Orthorhombic Sc6Ru4FeCo from first principles

This crystal was derived from Sc3Ru2Co (Cmmm) by making a 1 + 1 superlattice of Co and Fe (010) planes ({110} on the underlying cubic axes).

Method
Our DFT code relaxed the cell in PBEsol, with our DFT code's soft PAW datasets, plane waves to 420 eV, Gaussian smearing of 0.1 eV. That geometry also served for the hybrid HSE06 (our DFT code). A copy was also relaxed with the machine-learned potential PET-OMat-S.

Computing times, on virtual CPUs of a shared AMD EPYC server
Method | k-points | One run
PBEsol (our DFT code) | 11×8×3 | 2.3 min on 1 CPU
r2SCAN (our DFT code) | 11×8×3 | 84 s on 2 CPUs
HSE06 (our DFT code) | 10×8×3 | 85 s on 16 CPUs
HISS (our DFT code) | 10×8×3 | 90 s on 16 CPUs
PET-OMat-S | n/a | under 1 s on 1 CPU
PBEsol+DMFT (w2dynamics) | 12×8×4 | not given
One run is the wall time to compute the 12-atom cell from scratch, at fixed geometry with those k-points, plus any analysis of its bands, orbitals and charges, which differs between methods. DMFT's k-points and times are for primitive cells, which can have fewer atoms, and one run covers its bands and all the iterations of its loop.

A machine-learned potential finds that this structure, once disturbed, distorts and gains at least 7 meV per atom. HSE06 tends to make a metal's bands too wide and its moments too large, so a GGA is often nearer to measurement. The density of states is a broadened average over interpolated bands, and can be 20% or more from the value at the Fermi level itself. Bulk Sc6Ru4FeCo (1 + 1 superlattice) was computed with parallel spins. At its relaxed geometry under PBEsol, the lower of two antiparallel starts ends within 15 meV per magnetic atom, so the true order is left open.

Structure
The crystal is orthorhombic (Pmmm). Its primitive cell in POSCAR format:
Sc6Ru4FeCo
1.0
3.1636 0 0
0 4.4358 0
0 0 13.3429
Sc Fe Co Ru
6 1 1 4
Direct
0 0 0
0 0.5 0.5
0 0 0.336
0 0.5 0.83
0 0.5 0.17
0 0 0.664
0.5 0.5 0
0.5 0 0.5
0.5 0 0.1643
0.5 0.5 0.6645
0.5 0.5 0.3355
0.5 0 0.8357

Properties
Property | PBEsol | HSE06 | PET-OMat-S
Formation energy (eV/atom) | −0.406 | n/a | −0.401
Spin moment per atom (μB) | 0.14 | 0.21 | n/a
Volume per atom (Å³) | 15.60 | n/a | 16.30
Bulk modulus (GPa) | n/a | n/a | 111
Density of states within 0.4 eV of E_F (states/eV per atom) | 0.89 | 0.45 | n/a

It has no band gap in PBEsol. It has none in HSE06 or HISS either. OFR2 in the program VASP has no result, as it failed a test of convergence. Dynamical mean-field theory (PBEsol+DMFT in w2dynamics; U = 7.3 eV and J = 0.88 eV on Co d; U = 6.6 eV and J = 0.82 eV on Fe d; U = 4.7 eV and J = 0.62 eV on Ru d) describes the paramagnet at 600 K. Such results depend on U and J. The paramagnet is a metal whose quasiparticles are damped, so its mass enhancement is rough. It has a mass enhancement of 1.9 and unscreened d moments of up to 1.4 μB.

Stability
At 0 K, PET-OMat-S finds it unstable, with imaginary vibration in a supercell of 48 atoms (down to 72i cm⁻¹).